Relaxed structures: Ni3In

In Ni3In, one Ni atom in 18 was replaced by Mg or Bi. All runs used one cell of 24 atoms, in which the atoms and the lattice relaxed.

Mg substituting for Ni in Ni3In (P63/mmc), 1 in 18, spin-polarized, relaxed in PBEsol:
24
Lattice="2.6704 -4.5493 -4.2016 -5.3348 0 -4.1977 2.6704 4.5493 -4.2016" pbc="T T T"
Ni 0.021 -1.414 -9.454
Ni 1.268 0.749 -9.453
Ni -1.207 0.722 -9.432
In -0.01 -3.095 -7.423
Ni 1.277 -0.751 -7.382
Ni -1.294 -0.742 -7.363
Ni 4.116 -0.708 -7.373
Ni -2.665 -3.081 -7.349
Ni 0.02 1.375 -7.33
In -2.665 1.513 -7.349
In 2.686 1.454 -7.279
Ni -1.441 3.841 -7.329
In 2.756 -1.497 -5.293
Mg 0.003 -1.382 -5.25
Ni -4.123 0.722 -5.266
Ni -1.285 0.761 -5.271
In 0.003 3.049 -5.25
Ni 1.407 -3.8 -5.25
In -2.751 -1.497 -5.208
Ni 1.29 0.761 -5.23
Ni 2.654 3.136 -5.248
Ni -0.015 1.375 -3.171
Ni -1.271 -0.751 -3.118
Ni 1.299 -0.742 -3.138

Mg substituting for Ni in Ni3In (P63/mmc), 1 in 18, spin-polarized, relaxed in r2SCAN (doubtful):
24
Lattice="2.6807 -4.5673 -4.218 -5.3556 0 -4.2143 2.6807 4.5673 -4.218" pbc="T T T"
Ni 0.019 -1.413 -9.494
Ni -1.204 0.724 -9.471
Ni 1.273 0.751 -9.492
In -0.01 -3.108 -7.453
Ni -2.675 -3.092 -7.378
Ni 1.277 -0.755 -7.412
Ni -1.296 -0.746 -7.392
Ni 4.138 -0.707 -7.402
Ni 0.019 1.375 -7.361
In -2.675 1.515 -7.378
Ni -1.452 3.861 -7.358
In 2.695 1.459 -7.307
Ni 1.413 -3.817 -5.268
In 2.765 -1.5 -5.314
Mg 0.002 -1.386 -5.271
Ni -4.147 0.724 -5.285
Ni -1.285 0.763 -5.29
Ni 1.29 0.763 -5.252
In 0.002 3.063 -5.271
Ni 2.666 3.154 -5.266
In -2.76 -1.5 -5.228
Ni -0.014 1.375 -3.181
Ni -1.272 -0.755 -3.129
Ni 1.301 -0.746 -3.15

Bi substituting for Ni in Ni3In (P63/mmc), 1 in 18, spin-polarized, relaxed in PBEsol:
24
Lattice="2.7086 -4.5523 -4.2725 -5.4036 0 -4.2639 2.7086 4.5523 -4.2725" pbc="T T T"
Ni 0.097 -1.409 -9.626
Ni -1.164 0.685 -9.559
Ni 1.32 0.787 -9.605
In -0.027 -3.167 -7.654
Ni -2.696 -3.093 -7.469
Ni 1.308 -0.765 -7.534
Ni -1.313 -0.749 -7.503
Ni 4.194 -0.72 -7.506
Ni 0.041 1.401 -7.462
In -2.696 1.501 -7.469
Ni -1.474 3.833 -7.44
In 2.747 1.385 -7.293
In 2.926 -1.518 -5.392
Ni -4.228 0.685 -5.379
Ni -1.328 0.828 -5.397
Ni 1.4 -3.765 -5.341
In -2.914 -1.518 -5.283
Bi 0.006 -1.336 -5.337
Ni 1.339 0.828 -5.278
In 0.006 3.077 -5.337
Ni 2.623 3.144 -5.321
Ni 1.324 -0.749 -3.171
Ni -0.03 1.401 -3.212
Ni -1.297 -0.765 -3.14

Bi substituting for Ni in Ni3In (P63/mmc), 1 in 18, spin-polarized, relaxed in r2SCAN:
24
Lattice="2.7211 -4.5673 -4.2893 -5.4272 0 -4.2798 2.7211 4.5673 -4.2893" pbc="T T T"
Ni 0.105 -1.411 -9.665
Ni -1.16 0.683 -9.596
Ni 1.328 0.794 -9.642
In -0.027 -3.182 -7.69
Ni 1.31 -0.767 -7.565
Ni -2.707 -3.108 -7.498
Ni -1.314 -0.754 -7.533
Ni 4.217 -0.722 -7.536
Ni 0.041 1.404 -7.493
In -2.707 1.503 -7.498
Ni -1.483 3.846 -7.469
In 2.761 1.385 -7.315
Ni 1.406 -3.773 -5.363
In 2.946 -1.523 -5.413
Bi 0.006 -1.337 -5.358
Ni -4.255 0.683 -5.399
Ni -1.328 0.833 -5.418
In 0.006 3.091 -5.358
In -2.933 -1.523 -5.303
Ni 1.341 0.833 -5.297
Ni 2.629 3.157 -5.34
Ni -1.297 -0.767 -3.151
Ni 1.327 -0.754 -3.182
Ni -0.029 1.404 -3.223
